Relaxed structures: WSiC2

A uniaxial stress strained WSiC2 along [0001]. Positive strain is tensile. Indices refer to the conventional cell of the ordered crystal (R3m). The atoms and the rest of the lattice relaxed, so that the only stress is the imposed one.

WSiC2 (R3m), +0.75% uniaxial strain along [0001], relaxed in PBEsol (VASP):
{"group": "R3m", "cell": {"a": 3.084, "c": 16.871}, "sites": [["C", "3a", 0, 0, 0.5103], ["C", "3a", 0, 0, 0.9932], ["Si", "3a", 0, 0, 0.6267], ["W", "3a", 0, 0, 0.1198]]}

WSiC2 (R3m), +1.5% uniaxial strain along [0001], relaxed in PBEsol (VASP):
{"group": "R3m", "cell": {"a": 3.08, "c": 16.996}, "sites": [["C", "3a", 0, 0, 0.0067], ["C", "3a", 0, 0, 0.4896], ["Si", "3a", 0, 0, 0.3734], ["W", "3a", 0, 0, 0.8803]]}

WSiC2 (R3m), +2.25% uniaxial strain along [0001], relaxed in PBEsol (VASP):
{"group": "R3m", "cell": {"a": 3.075, "c": 17.122}, "sites": [["C", "3a", 0, 0, 0.0067], ["C", "3a", 0, 0, 0.4895], ["Si", "3a", 0, 0, 0.3734], ["W", "3a", 0, 0, 0.8804]]}

WSiC2 (R3m), +2.25% uniaxial strain along [0001], other dimensions held, relaxed in PBEsol (VASP):
{"group": "R3m", "cell": {"a": 3.09, "c": 17.122}, "sites": [["C", "3a", 0, 0, 0.0066], ["C", "3a", 0, 0, 0.4899], ["Si", "3a", 0, 0, 0.3733], ["W", "3a", 0, 0, 0.8802]]}
